Tetragonal Ni5CdAs from first principles

Ni5CdAs was built from Ni5AlAs (P4/mmm) by replacing Al by Cd.

Method
We optimised the atoms and lattice with plane-wave r2SCAN in VASP, keeping the symmetry. For comparison we relaxed it with the machine-learned potential PET-OMat-S.

Computing times, on virtual CPUs of a shared Intel Xeon server
Method | k-points | One run
r2SCAN (VASP) | 11×11×7 | not given
PET-OMat-S | n/a | under 1 s on 1 CPU
PBEsol+DMFT (w2dynamics) | 12×12×8 | 15 min on 8 CPUs
One run is the wall time to compute the 7-atom cell from scratch, at fixed geometry with those k-points, plus any analysis of its bands, orbitals and charges, which differs between methods. DMFT's k-points and times are for primitive cells, which can have fewer atoms, and one run covers its bands and all the iterations of its loop.

The properties listed below are for a state with no moment on Ni. Optical values are for the mean permittivity over polarisations, from direct transitions, broadened by 0.1 eV or more, and lack excitons, local fields and phonons. They have a k-mesh of their own (18×18×12), which can leave them a few per cent off. Free electrons have Gaussian fillings of 0.2 eV here, and an assumed damping of 0.1 eV. In tests on known metals, the reflectance of orange or red light was typically 5 points off, but up to 30 in coloured ones such as copper and gold. In tests on known crystals, the index and extinction at 193 nm were typically 0.1 off, and at times 0.6. The density of states is a broadened average over interpolated bands, and can be 20% or more from the value at the Fermi level itself.

Properties
Property | r2SCAN | PET-OMat-S
Formation energy (eV/atom) | −0.040 | −0.040
Volume per atom (Å³) | 12.80 | 13.13
Reflectance at 589 nm (%) | 60.9 | n/a
Refractive index at 589 nm | 2.39 | n/a
Extinction coefficient at 193 nm | 1.84 | n/a
Bulk modulus (GPa) | n/a | 151
Density of states at E_F (states/eV per atom) | 0.92 | n/a

It has no band gap in r2SCAN, and the states at the Fermi level are mainly Ni d. Dynamical mean-field theory (PBEsol+DMFT in w2dynamics; U = 8.5 eV and J = 0.93 eV on Ni d; a static U of 2 eV on As p) describes the paramagnet at 600 K. Such results depend on U and J, and some true Mott insulators stay metals. The paramagnet is a Fermi liquid. It has a mass enhancement of 1.6 and no large unscreened d moment.

Stability
At 0 K, PET-OMat-S finds no imaginary vibration in a supercell of 56 atoms.

Structure
data_Ni5CdAs
_symmetry_space_group_name_H-M 'P4/mmm'
_symmetry_Int_Tables_number 123
_cell_length_a 3.709
_cell_length_b 3.709
_cell_length_c 6.515
_cell_angle_alpha 90
_cell_angle_beta 90
_cell_angle_gamma 90
loop_
_atom_site_label
_atom_site_fract_x
_atom_site_fract_y
_atom_site_fract_z
Cd1 0.5 0.5 0
Ni1 0 0 0
Ni2 0 0.5 0.2877
As1 0 0 0.5